Relaxed structures: RbF

Films of RbF with (001) faces were cut to different thicknesses. Each has the bulk's composition, and bare surfaces. The in-plane lattice was held at the bulk's, and all atoms relaxed.

The (001) surface of RbF (Fm-3m), 8.2 Å film, relaxed in LDA (GPAW):
6
Lattice="3.8655 0 0 0 3.8655 0 0 0 18.4625" pbc="T T F"
F 0 0 6.54
Rb 1.933 1.933 6.504
Rb 0 0 9.231
F 1.933 1.933 9.231
F 0 0 11.922
Rb 1.933 1.933 11.959

The (001) surface of RbF (Fm-3m), 10.9 Å film, relaxed in LDA (GPAW):
8
Lattice="3.8655 0 0 0 3.8655 0 0 0 21.1937" pbc="T T F"
Rb 1.933 1.933 6.494
F 0 0 6.553
Rb 0 0 9.241
F 1.933 1.933 9.194
F 0 0 12
Rb 1.933 1.933 11.953
F 1.933 1.933 14.641
Rb 0 0 14.7

The (001) surface of RbF (Fm-3m), 13.7 Å film, relaxed in LDA (GPAW):
10
Lattice="3.8655 0 0 0 3.8655 0 0 0 23.925" pbc="T T F"
F 0 0 6.535
Rb 1.933 1.933 6.487
Rb 0 0 9.228
F 1.933 1.933 9.201
F 0 0 11.962
Rb 1.933 1.933 11.962
Rb 0 0 14.697
F 1.933 1.933 14.724
F 0 0 17.39
Rb 1.933 1.933 17.438

The (001) surface of RbF (Fm-3m), 16.4 Å film, relaxed in LDA (GPAW):
12
Lattice="3.8655 0 0 0 3.8655 0 0 0 26.6562" pbc="T T F"
F 0 0 6.536
Rb 1.933 1.933 6.483
Rb 0 0 9.228
F 1.933 1.933 9.193
F 0 0 11.97
Rb 1.933 1.933 11.951
Rb 0 0 14.705
F 1.933 1.933 14.686
Rb 1.933 1.933 17.429
F 0 0 17.463
F 1.933 1.933 20.12
Rb 0 0 20.173
